Relaxed structures: RuCo4

Films of RuCo4 with (001) faces were cut to different thicknesses. Each has the bulk's composition, and bare surfaces. Indices refer to the conventional cell of the ordered crystal (C2/m). On the cubic axes of the simpler crystal in which Co and Ru aren't told apart, (001) is of the type {311}. The in-plane lattice was held at the bulk's, and all atoms relaxed.

The (001) surface of RuCo4 (C2/m), 5.3 Å film, spin-polarized, relaxed in PBEsol:
5
Lattice="2.5148 0 0 -1.2574 4.1291 0 0 0 17.3076" pbc="T T F"
Co 0 2.635 6.615
Co 1.257 0.804 7.537
Ru 1.257 3.047 8.654
Co 0 1.161 9.771
Co 0 3.459 10.692

The (001) surface of RuCo4 (C2/m), 10.5 Å film, spin-polarized, relaxed in PBEsol:
10
Lattice="2.5148 0 0 -1.2574 4.1291 0 0 0 22.568" pbc="T T F"
Co 0 2.621 6.621
Co 1.257 0.783 7.523
Ru 1.257 3.031 8.665
Co 0 1.136 9.721
Co 0 3.434 10.825
Co 1.257 1.578 11.743
Co 1.257 3.876 12.847
Ru 0 1.981 13.903
Co 1.257 0.1 15.045
Co 1.257 2.391 15.947

The (001) surface of RuCo4 (C2/m), 15.8 Å film, spin-polarized, relaxed in PBEsol:
15
Lattice="2.5148 0 0 -1.2574 4.1291 0 0 0 27.8283" pbc="T T F"
Co 0 2.631 6.614
Co 1.257 0.79 7.516
Ru 1.257 3.038 8.661
Co 0 1.144 9.72
Co 0 3.435 10.817
Co 1.257 1.573 11.757
Co 1.257 3.855 12.84
Ru 0 1.965 13.914
Co 1.257 0.075 14.989
Co 1.257 2.357 16.071
Co 0 0.495 17.011
Co 0 2.786 18.109
Ru 1.257 0.892 19.167
Co 1.257 3.14 20.313
Co 0 1.299 21.214
